Cu3Pt3NiSn (Amm2)

Cu3Pt3NiSn was modelled from Pd6NiGa (Cmmm) by replacing Ga by Sn, then replacing 50% of the Pd by Pt in an ordered pattern, then replacing Pd by Cu.

VASP relaxed the cell in r2SCAN, with PBE PAW potentials (Ni, Cu, Sn_d, Pt), a 500 eV cutoff, Gaussian smearing of 0.1 eV. A copy was also relaxed with the machine-learned potential SevenNet-l3i5.

Computing times, on virtual CPUs of a shared Intel Xeon server
Method | k-points | One run
r2SCAN (VASP) | 7×7×9 | not given
r2SCAN (GPAW) | 7×7×9 | 8.2 min on 8 CPUs
SevenNet-l3i5 | n/a | under 1 s on 1 CPU
PBEsol+DMFT (w2dynamics) | 10×6×6 | not given
One run is the wall time to compute the 8-atom cell from scratch, at fixed geometry with those k-points, plus any analysis of its bands, orbitals and charges, which differs between methods. DMFT's k-points and times are for primitive cells, which can have fewer atoms, and one run covers its bands and all the iterations of its loop.

The properties listed below are for a state with no moment on Ni. The density of states is a broadened average over interpolated bands, and can be 20% or more from the value at the Fermi level itself.

The crystal is orthorhombic (Amm2). Its primitive cell in extended XYZ format, in Å:
8
Lattice="3.9292 -3.9062 0 3.9292 3.9062 0 0 0 3.6474" pbc="T T T"
Ni 7.82 0 0
Sn 3.915 0 0
Cu 5.891 -1.869 0
Cu 5.891 1.869 0
Cu 6.019 0 1.824
Pt 1.895 0 1.824
Pt 3.93 -2.011 1.824
Pt 3.93 2.011 1.824

At 0 K, SevenNet-l3i5 finds no imaginary vibration in a supercell of 64 atoms.

Method | Formation energy (eV/atom) | Volume per atom (Å³) | Bulk modulus (GPa) | Density of states at E_F (states/eV per atom)
r2SCAN | −0.194 | 13.99 | n/a | 0.52
SevenNet-l3i5 | −0.188 | 14.46 | 170 | n/a

It has no band gap in r2SCAN, and the states at the Fermi level are mainly Ni d and Pt d. Dynamical mean-field theory (PBEsol+DMFT in w2dynamics; U = 8.5 eV and J = 0.93 eV on Ni d) describes the paramagnet at 600 K. Such results depend on U and J. The paramagnet is a Fermi liquid. It has a mass enhancement of 1.7 and no large unscreened d moment.